Computed properties of MgGe3O4 (P21/m)

This crystal was derived from MgSn3O4 (P21/m; itself made from SnO by substitution) by replacing Sn by Ge.

How was it computed?
Structure relaxed by PBEsol in the program VASP. Also run on that structure: the hybrid HSE06@PBE (GPAW). Relaxed separately: the machine-learned potential SevenNet-l3i5.

Computing times, on virtual CPUs of a shared server
Method | k-points | One run
PBEsol (VASP) | 6×6×2 | not given
mBJ (VASP) | 6×6×2 | not given
HSE06@PBE (GPAW) | 3×3×1 | 64 s on 4 CPUs
SevenNet-l3i5 | n/a | under 1 s on 1 CPU
One run is the wall time to compute the 16-atom cell from scratch, at fixed geometry with those k-points, plus any analysis of its bands, orbitals and charges, which differs between methods.

A machine-learned potential finds that this structure, once disturbed, distorts and gains at least 31 meV per atom. The HSE06@PBE k-mesh misses a band edge, which was reached by a step of 0.64 eV along the PBEsol bands. In PBEsol, the conduction edge lies off the points of symmetry and was only roughly located, which at times puts the electron mass 10% or more off.

Where are the atoms?
data_MgGe3O4
_symmetry_space_group_name_H-M 'P21/m'
_symmetry_Int_Tables_number 11
_cell_length_a 4.191
_cell_length_b 3.989
_cell_length_c 12.619
_cell_angle_alpha 90
_cell_angle_beta 98.46
_cell_angle_gamma 90
loop_
_atom_site_label
_atom_site_fract_x
_atom_site_fract_y
_atom_site_fract_z
O1 0.0674 0.75 0.5644
O2 0.0527 0.25 0.693
O3 0.2407 0.25 0.9725
O4 0.8055 0.25 0.1824
Mg1 0.7772 0.25 0.0228
Ge1 0.2722 0.25 0.5611
Ge2 0.1478 0.25 0.3025
Ge3 0.3819 0.25 0.816

What is known of its stability?
At 0 K, SevenNet-l3i5 finds it unstable, with imaginary vibration at the zone centre (down to 170i cm⁻¹).

What does the calculation predict?
Property | Method and value
Band gap (eV) | PBEsol gives 1.14, HSE06@PBE gives 1.89
Formation energy (eV/atom) | PBEsol gives −1.508, SevenNet-l3i5 gives −1.407
Volume per atom (Å³) | PBEsol gives 13.04, SevenNet-l3i5 gives 13.54
Harmonic-mean electron mass (m_e) | PBEsol gives 0.440

In PBEsol the gap is indirect; the valence edge is mainly O p and Ge s; the conduction edge is mainly Ge p.